Relaxed structures: SrRhGa3

One point defect at a time was put into SrRhGa3: Ga vacancy (5-fold site); Rh vacancy. The perfect cell has 25 atoms. Its lattice was held, and the atoms relaxed.

SrRhGa3 (I4mm), relaxed in r2SCAN+D3(BJ)-ATM:
{"group": "I4mm", "cell": {"a": 4.343, "c": 10.565}, "sites": [["Ga", "2a", 0, 0, 0.3997], ["Ga", "4b", 0, 0.5, 0.2462], ["Rh", "2a", 0, 0, 0.6317], ["Sr", "2a", 0, 0, 0.9998]]}

A neutral Ga vacancy (5-fold site) in SrRhGa3 (I4mm), 25-atom cell, relaxed in r2SCAN:
{"group": "I4", "cell": {"a": 9.763, "c": 10.59}, "sites": [["Ga", "4b", 0, 0.5, 0.2456], ["Ga", "8c", 0.0963, 0.6992, 0.903], ["Ga", "8c", 0.1003, 0.1978, 0.7492], ["Ga", "8c", 0.1036, 0.2102, 0.2392], ["Rh", "2a", 0, 0, 0.6369], ["Rh", "8c", 0.1013, 0.7017, 0.135], ["Sr", "2a", 0, 0, 0.0042], ["Sr", "8c", 0.0949, 0.7089, 0.4952]]}

A neutral Ga vacancy (5-fold site) in SrRhGa3 (I4mm), 25-atom cell, relaxed in PBEsol:
{"group": "I4", "cell": {"a": 9.684, "c": 10.553}, "sites": [["Ga", "4b", 0, 0.5, 0.246], ["Ga", "8c", 0.0982, 0.6989, 0.9022], ["Ga", "8c", 0.0992, 0.1964, 0.7478], ["Ga", "8c", 0.0999, 0.2038, 0.243], ["Rh", "2a", 0, 0, 0.6287], ["Rh", "8c", 0.102, 0.7018, 0.1341], ["Sr", "2a", 0, 0, 0.0016], ["Sr", "8c", 0.0966, 0.7065, 0.4969]]}

A neutral Ga vacancy (5-fold site) in SrRhGa3 (I4mm), 25-atom cell, relaxed in r2SCAN+D3(BJ)-ATM:
{"group": "I4", "cell": {"a": 9.711, "c": 10.565}, "sites": [["Ga", "4b", 0, 0.5, 0.246], ["Ga", "8c", 0.0977, 0.6987, 0.9016], ["Ga", "8c", 0.1, 0.1977, 0.7487], ["Ga", "8c", 0.1014, 0.2054, 0.2421], ["Rh", "2a", 0, 0, 0.6337], ["Rh", "8c", 0.1009, 0.7021, 0.1339], ["Sr", "2a", 0, 0, 0.0022], ["Sr", "8c", 0.096, 0.7074, 0.4965]]}

A neutral Rh vacancy in SrRhGa3 (I4mm), 25-atom cell, relaxed in r2SCAN:
{"group": "I4", "cell": {"a": 9.763, "c": 10.59}, "sites": [["Ga", "2a", 0, 0, 0.7667], ["Ga", "4b", 0, 0.5, 0.1487], ["Ga", "8c", 0.094, 0.1851, 0.147], ["Ga", "8c", 0.0987, 0.7042, 0.3044], ["Ga", "8c", 0.1018, 0.2139, 0.6408], ["Rh", "8c", 0.1111, 0.6944, 0.5369], ["Sr", "2a", 0, 0, 0.4141], ["Sr", "8c", 0.0943, 0.704, 0.8981]]}

A neutral Rh vacancy in SrRhGa3 (I4mm), 25-atom cell, relaxed in PBEsol:
{"group": "I4", "cell": {"a": 9.684, "c": 10.553}, "sites": [["Ga", "2a", 0, 0, 0.7797], ["Ga", "4b", 0, 0.5, 0.1483], ["Ga", "8c", 0.093, 0.1846, 0.1443], ["Ga", "8c", 0.0998, 0.21, 0.6424], ["Ga", "8c", 0.0998, 0.7044, 0.3035], ["Rh", "8c", 0.1109, 0.6952, 0.5357], ["Sr", "2a", 0, 0, 0.4131], ["Sr", "8c", 0.0958, 0.701, 0.8984]]}

A neutral Rh vacancy in SrRhGa3 (I4mm), 25-atom cell, relaxed in r2SCAN+D3(BJ)-ATM:
{"group": "I4", "cell": {"a": 9.711, "c": 10.565}, "sites": [["Ga", "2a", 0, 0, 0.7686], ["Ga", "4b", 0, 0.5, 0.1493], ["Ga", "8c", 0.0937, 0.1846, 0.1467], ["Ga", "8c", 0.0985, 0.7044, 0.3038], ["Ga", "8c", 0.1017, 0.2133, 0.6415], ["Rh", "8c", 0.1111, 0.6943, 0.5362], ["Sr", "2a", 0, 0, 0.4143], ["Sr", "8c", 0.0945, 0.7039, 0.8982]]}
